Monoclinic Sr3WO6 from first principles

Sr3WO6 was modelled from Ba3WO6 (C2/m) by replacing Ba by Sr.

We optimised the atoms and lattice with plane-wave r2SCAN in our DFT code, keeping the symmetry. We then ran the hybrid HSE06 (our DFT code) on the result. For comparison we relaxed it with PBEsol (our DFT code).

Computing times, on virtual CPUs of a shared Intel Xeon server
Method | k-points | One run
r2SCAN (our DFT code) | 5×5×5 | 2.7 min on 1 CPU
PBEsol (our DFT code) | 5×5×5 | 74 s on 1 CPU
mTASK (VASP) | 5×5×5 | not given
r2SCAN+D3(BJ)-ATM (our DFT code) | 5×5×5 | 71 s on 1 CPU
HSE06 (our DFT code) | 3×3×3 | 95 s on 1 CPU
DD-RSH-CAM (our DFT code) | 3×3×3 | 2.6 min on 1 CPU
HSE06+BSE (VASP) | 5×5×5 | not given
One run is the wall time to compute the 10-atom cell from scratch, at fixed geometry with those k-points, plus any analysis of its bands, orbitals and charges, which differs between methods. One run of DD-RSH-CAM (our DFT code) leaves out the run for its permittivity. The time of a method with +BSE in its name includes its semilocal bands and screening, but not the run whose gap it borrows.

A machine-learned potential finds that this structure, once disturbed, distorts and gains at least 18 meV per atom. Spin-orbit coupling is left out of the properties listed below, though the crystal holds W.

{"space_group": "C2/m (No. 12)", "abc_angstrom": [10.1, 5.902, 5.985], "angles": [90, 123.56, 90], "sites": [["O", "4i", 0.2878, 0, 0.179], ["O", "8j", 0.0637, 0.2712, 0.3478], ["Sr", "2a", 0, 0, 0], ["Sr", "4i", 0.2445, 0, 0.7234], ["W", "2d", 0, 0.5, 0.5]]}

W has 6 O at 1.93 Å.

Property | r2SCAN | HSE06 | PBEsol
Band gap (eV) | 3.39 | 4.43 | 2.94
Formation energy (eV/atom) | −2.971 | n/a | −2.807
Volume per atom (Å³) | 14.86 | n/a | 14.63
Mean static permittivity | 28.3 | n/a | n/a
Bulk modulus (GPa) | n/a | n/a | 113
Harmonic-mean electron mass (m_e) | 0.988 | n/a | 0.927

In r2SCAN the gap is indirect; the valence edge is mainly O p. mTASK in the program VASP disagrees on the harmonic-mean electron mass, giving 1.318 m_e. The hybrid DD-RSH-CAM in our DFT code disagrees on the band gap, giving 5.89 eV. Excitons were added by the Bethe-Salpeter equation (HSE06+BSE, in VASP), on PBEsol bands moved rigidly to the gap of HSE06. In tests, such excitons' binding energies lay up to 35% above those of published calculations. The ions are held still. In a polar crystal their screening weakens the real binding, at times severalfold if it is well under 1 eV. The equation's k-mesh and limited bands can put its refractive index 5% off, or 10% near the absorption edge. HSE06's gap is often 1 to 3 eV too narrow in a wide-gap crystal, and about 1 eV in a thin film, which puts the excitons too low by as much, and an index up to 15% too high. In HSE06+BSE, the lowest direct exciton's binding energy is 1.16 eV, the lowest bright exciton's energy is 4.01 eV and the mean refractive index at 589 nm is 2.14. The binding energy counts from the smallest direct gap, and that exciton is dark or weak.

At 0 K, r2SCAN finds no imaginary vibration at the zone centre, though the machine-learned potential PET-OMat-S finds it unstable, with imaginary vibration in a supercell of 80 atoms (down to 79i cm⁻¹).